Relaxed structures: KBiSTe

The K and Bi atoms of KBiSTe were arranged in different patterns on the sites that they share. All patterns used one cell of 16 atoms with 8 of these sites, and the atoms and the lattice relaxed.

KBiSTe (R3m), R3m order with 50% unlike pairs, relaxed in HSE06 (VASP):
{"group": "R3m", "cell": {"a": 8.888, "c": 22.58}, "sites": [["Bi", "3a", 0, 0, 0.9902], ["Bi", "9b", 0.1717, 0.3434, 0.8469], ["K", "3a", 0, 0, 0.5327], ["K", "9b", 0.0079, 0.5039, 0.0004], ["S", "3a", 0, 0, 0.2456], ["S", "9b", 0.1891, 0.3781, 0.5942], ["Te", "3a", 0, 0, 0.7724], ["Te", "9b", 0.0106, 0.5053, 0.7713]]}

KBiSTe (R3m), R3m order with 50% unlike pairs, relaxed in PBEsol (VASP):
{"group": "R3m", "cell": {"a": 8.815, "c": 21.902}, "sites": [["Bi", "3a", 0, 0, 0.0021], ["Bi", "9b", 0.1676, 0.3351, 0.8501], ["K", "3a", 0, 0, 0.53], ["K", "9b", 0.0061, 0.503, 0.9989], ["S", "3a", 0, 0, 0.2474], ["S", "9b", 0.1878, 0.3756, 0.5934], ["Te", "3a", 0, 0, 0.7701], ["Te", "9b", 0.0128, 0.5064, 0.7674]]}

KBiSTe (R3m), R3m order with 50% unlike pairs, relaxed in r2SCAN (VASP):
{"group": "R3m", "cell": {"a": 8.914, "c": 22.317}, "sites": [["Bi", "3a", 0, 0, 0.4945], ["Bi", "9b", 0.1703, 0.3406, 0.3477], ["K", "3a", 0, 0, 0.0328], ["K", "9b", 0.0077, 0.5038, 0.4997], ["S", "3a", 0, 0, 0.7468], ["S", "9b", 0.1884, 0.3767, 0.0944], ["Te", "3a", 0, 0, 0.2707], ["Te", "9b", 0.0098, 0.5049, 0.2697]]}

KBiSTe (R3m), R3m order with 50% unlike pairs, relaxed in LDA (SIESTA):
{"group": "R3m", "cell": {"a": 8.745, "c": 21.647}, "sites": [["Bi", "3a", 0, 0, 0.4935], ["Bi", "9b", 0.167, 0.3339, 0.3162], ["K", "3a", 0, 0, 0.9693], ["K", "9b", 0.1694, 0.3387, 0.8354], ["S", "3a", 0, 0, 0.2509], ["S", "9b", 0.0374, 0.5187, 0.2397], ["Te", "3a", 0, 0, 0.7324], ["Te", "9b", 0.17, 0.34, 0.067]]}
